Relaxed structures: In4Te2SeS

Biaxial strain was applied to In4Te2SeS in the (010) plane. Positive strain is tensile. Indices refer to the conventional cell of the ordered crystal (Fmm2). The atoms and the rest of the lattice relaxed, so that the only stress is the imposed one.

In4Te2SeS (Fmm2), unstable to distortion according to a learned potential, relaxed in LDA (CP2K):
{"group": "Fmm2", "cell": {"a": 6.865, "b": 11.348, "c": 11.391}, "sites": [["In", "8b", 0.25, 0.25, 0.248], ["In", "8d", 0.2367, 0, 0.4978], ["S", "4a", 0, 0, 0.3321], ["Se", "4a", 0, 0, 0.6792], ["Te", "8c", 0, 0.1877, 0.9986]]}

In4Te2SeS (Fmm2), -1% biaxial strain in the (010) plane, relaxed in PBEsol (GPAW):
{"group": "Fmm2", "cell": {"a": 6.812, "b": 11.457, "c": 11.377}, "sites": [["In", "8b", 0.25, 0.25, 0.2481], ["In", "8d", 0.2377, 0, 0.4977], ["S", "4a", 0, 0, 0.3307], ["Se", "4a", 0, 0, 0.6802], ["Te", "8c", 0, 0.1879, 0.9986]]}

In4Te2SeS (Fmm2), -1% biaxial strain in the (010) plane, relaxed in LDA (CP2K):
{"group": "Fmm2", "cell": {"a": 6.796, "b": 11.42, "c": 11.279}, "sites": [["In", "8b", 0.25, 0.25, 0.2481], ["In", "8d", 0.2374, 0, 0.4976], ["S", "4a", 0, 0, 0.3297], ["Se", "4a", 0, 0, 0.6812], ["Te", "8c", 0, 0.1879, 0.9988]]}

In4Te2SeS (Fmm2), +1% biaxial strain in the (010) plane, relaxed in PBEsol (GPAW):
{"group": "Fmm2", "cell": {"a": 6.95, "b": 11.307, "c": 11.607}, "sites": [["In", "8b", 0.25, 0.25, 0.2482], ["In", "8d", 0.2365, 0, 0.4978], ["S", "4a", 0, 0, 0.3351], ["Se", "4a", 0, 0, 0.6759], ["Te", "8c", 0, 0.1881, 0.9986]]}

In4Te2SeS (Fmm2), +1% biaxial strain in the (010) plane, relaxed in LDA (CP2K):
{"group": "Fmm2", "cell": {"a": 6.933, "b": 11.271, "c": 11.507}, "sites": [["In", "8b", 0.25, 0.25, 0.252], ["In", "8d", 0.2361, 0, 0.5022], ["S", "4a", 0, 0, 0.6657], ["Se", "4a", 0, 0, 0.3229], ["Te", "8c", 0, 0.1879, 0.0015]]}

In4Te2SeS (Fmm2), +2% biaxial strain in the (010) plane, relaxed in PBEsol (GPAW):
{"group": "Fmm2", "cell": {"a": 7.018, "b": 11.243, "c": 11.722}, "sites": [["In", "8b", 0.25, 0.25, 0.2518], ["In", "8d", 0.236, 0, 0.5022], ["S", "4a", 0, 0, 0.6627], ["Se", "4a", 0, 0, 0.3264], ["Te", "8c", 0, 0.188, 0.0014]]}

In4Te2SeS (Fmm2), +2% biaxial strain in the (010) plane, relaxed in LDA (CP2K):
{"group": "Fmm2", "cell": {"a": 7.002, "b": 11.197, "c": 11.621}, "sites": [["In", "8b", 0.25, 0.25, 0.252], ["In", "8d", 0.2355, 0, 0.5022], ["S", "4a", 0, 0, 0.6636], ["Se", "4a", 0, 0, 0.325], ["Te", "8c", 0, 0.188, 0.0015]]}

In4Te2SeS (Fmm2), +2% biaxial strain in the (010) plane, other dimensions held, relaxed in PBEsol (GPAW):
{"group": "Fmm2", "cell": {"a": 7.018, "b": 11.38, "c": 11.722}, "sites": [["In", "8b", 0.25, 0.25, 0.2521], ["In", "8d", 0.2364, 0, 0.502], ["S", "4a", 0, 0, 0.6621], ["Se", "4a", 0, 0, 0.3265], ["Te", "8c", 0, 0.1864, 0.0015]]}

In4Te2SeS (Fmm2), +2% biaxial strain in the (010) plane, other dimensions held, relaxed in LDA (CP2K):
{"group": "Fmm2", "cell": {"a": 7.002, "b": 11.347, "c": 11.621}, "sites": [["In", "8b", 0.25, 0.25, 0.2523], ["In", "8d", 0.236, 0, 0.502], ["S", "4a", 0, 0, 0.663], ["Se", "4a", 0, 0, 0.3252], ["Te", "8c", 0, 0.1862, 0.0016]]}
